Relaxed structures: WTiC2

Films of WTiC2 with (10-10) faces were cut to different thicknesses. Each has the bulk's composition, and bare surfaces. Indices refer to the conventional cell of the ordered crystal (R-3m). On the cubic axes of the simpler crystal in which Ti and W aren't told apart, (10-10) is of the type {211}. The in-plane lattice was held at the bulk's, and all atoms relaxed.

The (10-10) surface of WTiC2 (R-3m), 3.5 Å film, relaxed in LDA (GPAW):
16
Lattice="3.0223 0 0 0 14.8886 0 0 0 15.6236" pbc="T T F"
C 0 9.232 6.579
Ti 1.511 2.814 6.731
C 1.511 5.275 6.789
C 0 1.452 6.853
W 1.511 10.551 6.913
Ti 1.511 7.448 7.133
C 1.511 12.726 7.154
W 1.511 14.782 7.573
W 0 5.07 8.051
C 0 7.125 8.469
Ti 0 12.404 8.491
W 0 9.301 8.711
C 1.511 3.511 8.77
C 0 14.576 8.835
Ti 0 2.149 8.893
C 1.511 10.619 9.045

The (10-10) surface of WTiC2 (R-3m), 4.4 Å film, relaxed in LDA (GPAW):
20
Lattice="3.0223 0 0 0 14.8886 0 0 0 16.4982" pbc="T T F"
C 1.511 6.067 6.591
C 1.511 13.715 6.592
W 1.511 9.906 6.691
Ti 1.511 2.483 6.825
Ti 0 12.571 7.143
W 0 5.081 7.317
C 0 1.314 7.433
C 0 8.731 7.377
C 1.511 11.17 8.095
W 1.511 0 8.249
Ti 1.511 7.444 8.249
C 1.511 3.718 8.404
C 0 6.157 9.121
C 0 13.574 9.065
W 0 9.807 9.181
Ti 0 2.317 9.356
Ti 1.511 12.406 9.673
W 1.511 4.983 9.807
C 1.511 1.174 9.906
C 1.511 8.822 9.907

The (10-10) surface of WTiC2 (R-3m), 5.2 Å film, relaxed in LDA (GPAW):
24
Lattice="3.0223 0 0 0 14.8886 0 0 0 17.3727" pbc="T T F"
C 1.511 5.992 6.543
C 1.511 13.662 6.64
W 1.511 9.979 6.735
Ti 1.511 2.489 6.8
C 0 8.761 7.217
C 0 1.328 7.4
W 0 5.09 7.386
Ti 0 12.555 7.37
Ti 1.511 7.471 8.011
W 1.511 0.009 8.097
C 1.511 11.178 8.247
C 1.511 3.7 8.354
C 0 6.226 9.019
C 0 13.636 9.125
W 0 9.917 9.276
Ti 0 2.454 9.362
W 1.511 4.836 9.987
C 1.511 8.598 9.973
Ti 1.511 12.26 10.003
C 1.511 1.165 10.156
Ti 0 7.437 10.572
W 0 14.835 10.637
C 0 11.153 10.732
C 0 3.934 10.829
